Relaxed structures: In5AlN4As2

In In5AlN4As2, one In atom in 15 (next to 4 N) was replaced by Si, Zn or Sn. All runs used one cell of 36 atoms, in which the atoms and the lattice relaxed.

Si substituting for In (next to 4 N) in In5AlN4As2 (Cm), 1 in 15, relaxed in PBEsol:
36
Lattice="1.0186 -5.6054 5.9527 1.0186 5.6054 5.9527 -8.551 0 6.0232" pbc="T T T"
N 0.151 0 1.06
Al 0.375 0 2.959
As -0.991 -1.81 3.627
N -4.554 0 3.569
As -0.991 1.81 3.627
In -4.369 0 5.926
In -1.11 -1.858 6.167
In -1.11 1.858 6.167
N -2.184 -3.787 6.647
N -2.184 3.787 6.647
N -5.369 -1.77 6.799
N -2.147 0 6.833
N -5.369 1.77 6.799
In 0.916 -1.583 8.701
Al -1.886 0 8.71
In 0.916 1.583 8.701
In -2.35 -3.989 8.784
In -2.35 3.989 8.784
In -5.498 -1.594 8.975
In -5.498 1.594 8.975
N -0.224 0 9.567
As -6.361 -3.832 9.748
As -3.12 -1.764 9.706
As -3.12 1.764 9.706
As -6.361 3.832 9.748
N -6.58 0 10.108
In -0.155 0 11.843
Si -6.497 0 11.98
In -3.393 -1.925 12.219
In -3.393 1.925 12.219
In -6.488 -3.693 12.284
In -6.488 3.693 12.284
N -7.35 -1.5 12.555
N -7.35 1.5 12.555
N -4.733 0 12.724
Al -4.208 0 14.607

Zn substituting for In (next to 4 N) in In5AlN4As2 (Cm), 1 in 15, relaxed in PBEsol:
36
Lattice="1.1158 -5.4986 6.1127 1.1158 5.4986 6.1127 -8.6625 0 6.066" pbc="T T T"
N 0.017 0 0.87
Al 0.252 0 2.73
As -0.993 -1.752 3.789
As -0.993 1.752 3.789
N -4.349 0 3.913
In -4.308 0 6.131
In -1.073 -1.852 6.359
In -1.073 1.852 6.359
N -2.083 -3.711 6.844
N 1.094 -1.693 6.758
N 1.094 1.693 6.758
N -2.083 3.711 6.844
N -5.409 -1.785 6.861
N -5.409 1.785 6.861
N -2.11 0 7.068
In 1.041 -1.566 8.903
Al -1.83 0 8.944
In 1.041 1.566 8.903
In -2.225 -3.867 9.004
In -5.579 -1.609 9.013
In -5.579 1.609 9.013
In -2.225 3.867 9.004
N -6.799 0 9.751
N -0.156 0 9.812
As -6.415 -3.867 9.886
As -6.415 3.867 9.886
As -3.219 -1.693 9.955
As -3.219 1.693 9.955
Zn -7.128 0 11.782
In 0.048 0 12.14
In -6.476 -3.59 12.423
In -6.476 3.59 12.423
In -3.169 -1.836 12.532
In -3.169 1.836 12.532
N -3.723 0 13.404
Al -3.726 0 15.204

Sn substituting for In (next to 4 N) in In5AlN4As2 (Cm), 1 in 15, relaxed in PBEsol:
36
Lattice="1.0581 -5.6301 6.0557 1.0581 5.6301 6.0557 -8.5775 0 6.0756" pbc="T T T"
N 0.036 0 0.938
Al 0.291 0 2.822
N -4.465 0 3.716
As -0.99 -1.77 3.765
As -0.99 1.77 3.765
In -4.329 0 6.012
In -1.133 -1.889 6.317
In -1.133 1.889 6.317
N -2.145 -3.82 6.788
N -5.359 -1.803 6.806
N 1.082 -1.762 6.764
N -5.359 1.803 6.806
N 1.082 1.762 6.764
N -2.145 3.82 6.788
N -2.132 0 6.998
In -2.289 -3.989 8.945
In 0.92 -1.635 8.944
Al -1.87 0 8.886
In 0.92 1.635 8.944
In -2.289 3.989 8.945
In -5.491 -1.645 8.963
In -5.491 1.645 8.963
As -6.362 -3.86 9.842
As -3.141 -1.772 9.843
N -6.619 0 9.811
N -0.202 0 9.762
As -3.141 1.772 9.843
As -6.362 3.86 9.842
Sn -6.464 0 12.087
In -0.063 0 12.058
In -6.469 -3.741 12.39
In -3.265 -1.91 12.39
In -3.265 1.91 12.39
In -6.469 3.741 12.39
N -4.292 0 13.056
Al -4.017 0 14.958
